Relaxed structures: PbZnSiS4

Biaxial strain was applied to PbZnSiS4 in the (0001) plane. Positive strain is tensile. Indices refer to the conventional cell of the ordered crystal (R3m). The atoms and the rest of the lattice relaxed, so that the only stress is the imposed one.

PbZnSiS4 (R3m), -0.5% biaxial strain in the (0001) plane, relaxed in PBE+D3(BJ) (VASP):
{"group": "R3m", "cell": {"a": 3.529, "c": 42.878}, "sites": [["Pb", "3a", 0, 0, 0.0599], ["S", "3a", 0, 0, 0.1492], ["S", "3a", 0, 0, 0.5412], ["S", "3a", 0, 0, 0.6881], ["S", "3a", 0, 0, 0.953], ["Si", "3a", 0, 0, 0.8447], ["Zn", "3a", 0, 0, 0.5985]]}

PbZnSiS4 (R3m), -1% biaxial strain in the (0001) plane, relaxed in PBE+D3(BJ) (VASP):
{"group": "R3m", "cell": {"a": 3.511, "c": 42.962}, "sites": [["Pb", "3a", 0, 0, 0.0601], ["S", "3a", 0, 0, 0.1492], ["S", "3a", 0, 0, 0.5412], ["S", "3a", 0, 0, 0.6881], ["S", "3a", 0, 0, 0.9532], ["Si", "3a", 0, 0, 0.8447], ["Zn", "3a", 0, 0, 0.5982]]}

PbZnSiS4 (R3m), -1.5% biaxial strain in the (0001) plane, relaxed in PBE+D3(BJ) (VASP):
{"group": "R3m", "cell": {"a": 3.493, "c": 43.039}, "sites": [["Pb", "3a", 0, 0, 0.9398], ["S", "3a", 0, 0, 0.0467], ["S", "3a", 0, 0, 0.3118], ["S", "3a", 0, 0, 0.4588], ["S", "3a", 0, 0, 0.8509], ["Si", "3a", 0, 0, 0.1554], ["Zn", "3a", 0, 0, 0.402]]}

PbZnSiS4 (R3m), -1.5% biaxial strain in the (0001) plane, other dimensions held, relaxed in PBE+D3(BJ) (VASP):
{"group": "R3m", "cell": {"a": 3.493, "c": 42.793}, "sites": [["Pb", "3a", 0, 0, 0.9396], ["S", "3a", 0, 0, 0.0464], ["S", "3a", 0, 0, 0.3119], ["S", "3a", 0, 0, 0.4589], ["S", "3a", 0, 0, 0.8513], ["Si", "3a", 0, 0, 0.1556], ["Zn", "3a", 0, 0, 0.4018]]}
